Crystal record: Ir2PtCu (P4mm)

Ir2PtCu was modelled from Ru2PtCu (P4mm; itself made from Pt by substitution) by replacing Ru by Ir.

The DFT code relaxed the cell in PBEsol, with the DFT code's soft PAW datasets, plane waves to 420 eV, Gaussian smearing of 0.1 eV. A copy was also relaxed with the machine-learned potential PET-OMAD-S.

Computing times, on virtual CPUs of a shared Intel Xeon (Granite Rapids) server
Method | k-points | One run
PBEsol | 14×14×5 | 66 s on 1 CPU
r2SCAN | 14×14×5 | 75 s on 1 CPU
PET-OMAD-S | n/a | under 1 s on 1 CPU
One run is the wall time to compute the 4-atom cell from scratch, at fixed geometry with those k-points, plus any analysis of its bands, orbitals and charges, which differs between methods.

The plasma energy is the unscreened one, from the bands' slopes on the Fermi surface, which was sampled on a fine grid of its own, and not on the k-mesh. It is not the plasmon's energy, which is shifted by transitions between bands. Among metals that have been measured, Drude fits to optical data mostly come within 10% of such values for simple and noble metals. They are up to about 40% lower for transition metals and their compounds, and lower still for strongly correlated ones. The mean over directions is a root mean square. Spin-orbit coupling can matter with Ir and Pt: in tests on metals with 5d elements, it lowered the plasma energy by 5% typically and 17% at most. The resistivity is only the part that phonons cause in a perfect, ordered crystal, by the Boltzmann equation with harmonic phonons and no thermal expansion. In tests, half of 39 compounds measured 1.2 to 2 times PBEsol's, in part from their defects. A third measured more, carbides often several times as much, and a few somewhat less. Spin-orbit coupling is left out, and can matter with Ir or Pt: in tests with Ta, W, Re, Ir and Pt, leaving it out put the resistivity 4 to 36% low. The mean over directions is the inverse of the mean conductivity, and is near a polycrystal's value.

The crystal is tetragonal, P4mm (No. 99), with a = 2.714 Å, c = 7.447 Å. Its sites are Cu 1b (1/2, 1/2, 0.746); Ir 1b (1/2, 1/2, 0.259), 1a (0, 0, 0.502); Pt 1a (0, 0, 0.993).

Property | Method and value
Formation energy (eV/atom) | PBEsol gives 0.022, PET-OMAD-S gives −0.003
Volume per atom (Å³) | PBEsol gives 13.71, PET-OMAD-S gives 13.73
Resistivity from phonons at 300 K (mean over directions), in μΩ cm | PBEsol gives 9.2
Drude plasma energy (mean over directions), in eV | PBEsol gives 6.04

It has no band gap in PBEsol, and the states at the Fermi level are mainly Ir d and Pt d.

At 0 K, PBEsol finds no imaginary vibration in a supercell of 128 atoms. In PBEsol it is unstable against its elements.